Crystal record: Sc2ZrO5 (Cmc21)

Sc2ZrO5 was derived from Sc2TiO5 (Cmc21) by replacing Ti by Zr.

The geometry is from PBEsol (Quantum ESPRESSO, 45 Ry cutoff) under symmetry constraints. Values from the machine-learned potential MACE-MPA-0 follow a separate relaxation.

Computing times, on virtual CPUs of a shared server
Method | k-points | One run
PBEsol (Quantum ESPRESSO) | 10×10×4 | 5.2 min on 16 CPUs
MACE-MPA-0 | n/a | under 1 s on 1 CPU
One run is the wall time to compute the 16-atom cell from scratch, at fixed geometry with those k-points, plus any analysis of its bands, orbitals and charges, which differs between methods.

data_Sc2ZrO5
_symmetry_space_group_name_H-M 'Cmc21'
_symmetry_Int_Tables_number 36
_cell_length_a 3.94
_cell_length_b 10.387
_cell_length_c 10.424
_cell_angle_alpha 90
_cell_angle_beta 90
_cell_angle_gamma 90
loop_
_atom_site_label
_atom_site_fract_x
_atom_site_fract_y
_atom_site_fract_z
O1 0 0.5462 0.3848
O2 0 0.1931 0.5746
O3 0 0.2639 0.2479
O4 0 0.2013 0.9284
O5 0 0.5493 0.1143
Sc1 0 0.3605 0.4349
Sc2 0 0.6886 0.2522
Zr1 0 0.3648 0.0629

Zr has 6 O at 1.99 to 2.20 Å; Sc has 6 O at 2.00 to 2.27 Å.

Property | Method and value
Band gap (eV) | PBEsol gives 4.40
Formation energy (eV/atom) | PBEsol gives −3.601, MACE-MPA-0 gives −3.638
Volume per atom (Å³) | PBEsol gives 13.33, MACE-MPA-0 gives 13.96
Bulk modulus (GPa) | MACE-MPA-0 gives 152

In PBEsol the gap is indirect; the valence edge is mainly O p; the conduction edge is mainly Zr d and Sc d.

At 0 K, MACE-MPA-0 finds no imaginary vibration in a supercell of 64 atoms.